Relaxed structures: In6AsP5

Shear strain was applied to In6AsP5 between [11-20] and [1-100]. The strain is the decrease of the right angle between them, in hundredths of a radian. Indices refer to the conventional cell of the ordered crystal (P31m). On the hexagonal axes of the simpler crystal in which As and P aren't told apart, [11-20] is of the type <10-10> and [1-100] is of the type <11-20>. Only the atoms relaxed in the strained cells.

In6AsP5 (P31m), relaxed in HSE06 (VASP):
{"group": "P31m", "cell": {"a": 7.256, "c": 6.87}, "sites": [["As", "1a", 0, 0, 0.3738], ["In", "1a", 0, 0, 0.9898], ["In", "2b", "1/3", "2/3", 0.001], ["In", "3c", 0, 0.6591, 0.5019], ["P", "2b", "1/3", "2/3", 0.3743], ["P", "3c", 0, 0.6643, 0.8748]]}

In6AsP5 (P31m), +1.5% shear strain between [11-20] and [1-100], relaxed in HSE06 (VASP):
12
Lattice="0 0 6.8704 3.675 6.3108 0 -3.5807 6.2564 0" pbc="T T T"
In -1.163 6.277 0.07
P 1.216 2.134 0.86
P 1.273 6.307 0.86
P 1.279 10.481 0.86
In 1.198 2.149 3.422
In 1.311 6.292 3.422
In 1.259 10.432 3.422
As -1.162 6.259 4.302
P 2.482 8.382 4.299
P -1.131 10.449 4.299
In -1.193 2.087 6.863
In 2.45 4.209 6.863

In6AsP5 (P31m), +1.5% shear strain between [11-20] and [1-100], relaxed in PBEsol (VASP):
12
Lattice="0 0 6.8497 3.6608 6.2865 0 -3.5669 6.2323 0" pbc="T T T"
In -1.158 6.253 0.073
P 1.211 2.128 0.858
P 1.27 6.284 0.858
P 1.274 10.441 0.858
In 1.192 2.143 3.41
In 1.309 6.267 3.409
In 1.253 10.388 3.41
As -1.157 6.233 4.291
P 2.473 8.348 4.287
P -1.127 10.408 4.287
In -1.189 2.08 6.841
In 2.441 4.194 6.841

In6AsP5 (P31m), +1.5% shear strain between [11-20] and [1-100], relaxed in r2SCAN (VASP):
12
Lattice="0 0 6.8817 3.6764 6.3133 0 -3.5821 6.2589 0" pbc="T T T"
In -1.163 6.28 0.069
P 1.216 2.135 0.863
P 1.274 6.311 0.863
P 1.279 10.486 0.863
In 1.199 2.15 3.427
In 1.313 6.294 3.426
In 1.26 10.435 3.426
As -1.162 6.26 4.311
P 2.483 8.384 4.307
P -1.132 10.452 4.307
In -1.194 2.089 6.873
In 2.451 4.212 6.873

In6AsP5 (P31m), +3% shear strain between [11-20] and [1-100], relaxed in HSE06 (VASP):
12
Lattice="0 0 6.8704 3.7221 6.338 0 -3.5336 6.2292 0" pbc="T T T"
In -1.116 6.27 0.07
P 1.231 2.157 0.86
P 1.32 6.331 0.86
P 1.357 10.505 0.86
In 1.215 2.156 3.423
In 1.359 6.3 3.422
In 1.338 10.439 3.421
As -1.114 6.234 4.302
P 2.547 8.385 4.299
P -1.053 10.425 4.299
In -1.178 2.08 6.863
In 2.481 4.229 6.863

In6AsP5 (P31m), +3% shear strain between [11-20] and [1-100], relaxed in PBEsol (VASP):
12
Lattice="0 0 6.8497 3.7078 6.3136 0 -3.52 6.2052 0" pbc="T T T"
In -1.112 6.248 0.073
P 1.225 2.154 0.858
P 1.315 6.31 0.858
P 1.351 10.467 0.858
In 1.21 2.148 3.411
In 1.357 6.274 3.409
In 1.331 10.393 3.409
As -1.109 6.206 4.291
P 2.538 8.349 4.287
P -1.049 10.382 4.287
In -1.174 2.074 6.841
In 2.471 4.216 6.841

In6AsP5 (P31m), +3% shear strain between [11-20] and [1-100], relaxed in r2SCAN (VASP):
12
Lattice="0 0 6.8817 3.7236 6.3405 0 -3.535 6.2316 0" pbc="T T T"
In -1.116 6.273 0.069
P 1.231 2.16 0.863
P 1.321 6.335 0.863
P 1.357 10.51 0.863
In 1.216 2.156 3.427
In 1.361 6.302 3.426
In 1.338 10.441 3.425
As -1.114 6.234 4.311
P 2.548 8.387 4.307
P -1.053 10.428 4.307
In -1.179 2.082 6.873
In 2.481 4.232 6.873

In6AsP5 (P31m), +4.5% shear strain between [11-20] and [1-100], relaxed in HSE06 (VASP):
12
Lattice="0 0 6.8704 3.7692 6.3653 0 -3.4865 6.202 0" pbc="T T T"
In -1.069 6.263 0.069
P 1.246 2.181 0.861
P -2.335 4.164 0.86
P 1.366 6.355 0.86
In 1.233 2.164 3.423
In 1.407 6.309 3.422
In 1.416 10.445 3.421
As -1.066 6.209 4.302
P 2.612 8.388 4.299
P -0.974 10.402 4.299
In -1.163 2.073 6.863
In 2.511 4.249 6.863

In6AsP5 (P31m), +4.5% shear strain between [11-20] and [1-100], relaxed in PBEsol (VASP):
12
Lattice="0 0 6.8497 3.7547 6.3407 0 -3.473 6.1781 0" pbc="T T T"
In -1.066 6.242 0.072
P 1.24 2.178 0.858
P -2.327 4.151 0.858
P 1.361 6.335 0.858
In 1.227 2.154 3.411
In 1.405 6.282 3.409
In 1.409 10.399 3.408
As -1.061 6.18 4.291
P 2.603 8.352 4.288
P -0.97 10.357 4.288
In -1.159 2.068 6.84
In 2.501 4.236 6.841

In6AsP5 (P31m), +4.5% shear strain between [11-20] and [1-100], relaxed in r2SCAN (VASP):
12
Lattice="0 0 6.8817 3.7707 6.3677 0 -3.4878 6.2044 0" pbc="T T T"
In -1.07 6.267 0.069
P 1.246 2.185 0.863
P -2.337 4.167 0.863
P 1.366 6.36 0.863
In 1.233 2.162 3.427
In 1.409 6.31 3.426
In 1.416 10.447 3.425
As -1.066 6.208 4.311
P 2.613 8.39 4.308
P -0.974 10.403 4.308
In -1.164 2.076 6.873
In 2.512 4.253 6.873
